Trigonal In2GaAs2P5 from first principles

This crystal was modelled from In2GaAl2P5 (R3m; itself made from AlP by substitution) by replacing Al by As.

Structure relaxed by r2SCAN in our DFT code. Relaxed separately: PBEsol (our DFT code) and the machine-learned potential PET-OMat-S.

Computing times, on virtual CPUs of a shared Intel Xeon (Granite Rapids) server
Method | k-points | One run
r2SCAN (our DFT code) | 9×9×9 | 3.2 min on 4 CPUs
r2SCAN (VASP) | 9×9×9 | not given
PBEsol (our DFT code) | 9×9×9 | 3.9 min on 4 CPUs
SCAN (VASP) | 9×9×9 | not given
HSE06 (VASP) | 5×5×5 | not given
PET-OMat-S | n/a | under 1 s on 1 CPU
One run is the wall time to compute the 10-atom cell from scratch, at fixed geometry with those k-points, plus any analysis of its bands, orbitals and charges, which differs between methods.

The formation energy's elemental references include orthorhombic P. The density of states is a broadened average over interpolated bands, and can be 20% or more from the value at the Fermi level itself.

The crystal is trigonal (R3m). Its primitive cell in POSCAR format:
In2GaAs2P5
1.0
-3.6988 2.1355 0
3.6988 2.1355 0
2.466 0 -14.7052
As P Ga In
2 5 1 2
Direct
0.4037 0.5963 0.211
0.6042 0.3958 0.8125
0.3509 0.6491 0.0527
0.7415 0.2585 0.2244
0.1513 0.8487 0.4539
0.5514 0.4486 0.6542
0.9421 0.0579 0.8264
0.2049 0.7951 0.6148
0.0003 0.9997 0.0008
0.7998 0.2002 0.3993

Property | Method and value
Formation energy (eV/atom) | r2SCAN gives −0.059, PBEsol gives 0.003, PET-OMat-S gives −0.008
Volume per atom (Å³) | r2SCAN gives 23.23, PBEsol gives 22.77, PET-OMat-S gives 23.95
Bulk modulus (GPa) | PET-OMat-S gives 54
Density of states at E_F (states/eV per atom) | r2SCAN gives 0.10, PBEsol gives 0.11

It has no band gap in r2SCAN.

At 0 K, PET-OMat-S finds no imaginary vibration in a supercell of 40 atoms.